Relaxed structures: Sr3GaN3

Films of Sr3GaN3 with (0001) faces were cut to different thicknesses. Each has the bulk's composition, and bare surfaces. The in-plane lattice was held at the bulk's, and all atoms relaxed.

Sr3GaN3 (P63/m), relaxed in PBEsol (VASP):
{"group": "P6_3/m", "cell": {"a": 7.518, "c": 5.371}, "sites": [["Ga", "2c", "1/3", "2/3", 0.25], ["N", "6h", 0.0935, 0.4011, 0.25], ["Sr", "6h", 0.0721, 0.3577, 0.75]]}

The (0001) surface of Sr3GaN3 (P63/m), 5.4 Å film, relaxed in PBEsol (VASP):
14
Lattice="7.5175 0 0 -3.7588 6.5104 0 0 0 15.6857" pbc="T T F"
Ga 3.759 2.17 6.49
Sr -0.828 2.286 6.542
Sr 2.193 4.651 6.542
Sr -1.365 6.084 6.542
N 4.823 0.575 6.61
N 1.845 2.046 6.61
N 4.608 3.889 6.61
Sr 5.124 0.426 9.143
Sr 1.566 1.86 9.143
N -0.849 2.621 9.076
Sr 4.587 4.224 9.143
N 1.914 4.464 9.076
N -1.064 5.936 9.076
Ga 0 4.34 9.195

The (0001) surface of Sr3GaN3 (P63/m), 8.1 Å film, relaxed in PBEsol (VASP):
21
Lattice="7.5175 0 0 -3.7588 6.5104 0 0 0 18.3714" pbc="T T F"
Ga 3.759 2.17 6.408
N 4.786 0.554 6.567
N 1.845 2.088 6.567
Sr -0.816 2.253 6.563
N 4.645 3.868 6.567
Sr 2.215 4.677 6.563
Sr -1.399 6.09 6.563
Sr 5.051 0.484 9.186
Sr 1.653 1.894 9.186
N -0.773 2.588 9.186
Sr 4.573 4.132 9.186
Ga 0 4.34 9.186
N 1.904 4.547 9.186
N -1.131 5.886 9.186
N 4.786 0.554 11.804
N 1.845 2.088 11.804
Sr -0.816 2.253 11.808
N 4.645 3.868 11.804
Sr 2.215 4.677 11.808
Sr -1.399 6.09 11.808
Ga 3.759 2.17 11.964

The (0001) surface of Sr3GaN3 (P63/m), 10.7 Å film, relaxed in PBEsol (VASP):
28
Lattice="7.5175 0 0 -3.7588 6.5104 0 0 0 21.0572" pbc="T T F"
Ga 3.759 2.17 6.435
N 4.798 0.56 6.583
N 1.845 2.075 6.583
Sr -0.821 2.26 6.555
N 4.634 3.875 6.583
Sr 2.212 4.669 6.555
Sr -1.391 6.091 6.555
Ga 0 4.34 9.132
Sr 5.081 0.476 9.193
Sr 1.63 1.873 9.193
N -0.792 2.603 9.156
Sr 4.565 4.162 9.193
N 1.901 4.523 9.156
N -1.109 5.895 9.156
N 4.867 0.615 11.901
N 1.858 1.988 11.901
Ga 3.759 2.17 11.925
Sr -0.806 2.348 11.864
N 4.551 3.908 11.901
Sr 2.128 4.638 11.864
Sr -1.322 6.035 11.864
Sr 5.15 0.419 14.503
Sr 1.547 1.841 14.503
N -0.875 2.635 14.475
Sr 4.579 4.25 14.503
N 1.914 4.435 14.475
N -1.039 5.95 14.475
Ga 0 4.34 14.622

The (0001) surface of Sr3GaN3 (P63/m), 13.4 Å film, relaxed in PBEsol (VASP):
35
Lattice="7.5175 0 0 -3.7588 6.5104 0 0 0 23.7429" pbc="T T F"
Ga 3.759 2.17 6.425
N 4.795 0.559 6.576
N 1.845 2.078 6.576
Sr -0.82 2.26 6.555
N 4.636 3.873 6.576
Sr 2.212 4.671 6.555
Sr -1.392 6.09 6.555
Ga 0 4.34 9.149
Sr 5.075 0.476 9.186
Sr 1.634 1.877 9.186
N -0.787 2.599 9.165
Sr 4.568 4.157 9.186
N 1.902 4.529 9.165
N -1.115 5.893 9.165
N 4.842 0.603 11.871
N 1.86 2.016 11.871
Ga 3.759 2.17 11.871
Sr -0.798 2.319 11.871
N 4.574 3.892 11.871
Sr 2.149 4.659 11.871
Sr -1.351 6.042 11.871
Sr 5.075 0.476 14.557
Sr 1.634 1.877 14.557
N -0.787 2.599 14.578
Sr 4.568 4.157 14.557
Ga 0 4.34 14.594
N 1.902 4.529 14.578
N -1.115 5.893 14.578
N 4.795 0.559 17.167
N 1.845 2.078 17.167
Sr -0.82 2.26 17.187
N 4.636 3.873 17.167
Sr 2.212 4.671 17.187
Sr -1.392 6.09 17.187
Ga 3.759 2.17 17.317
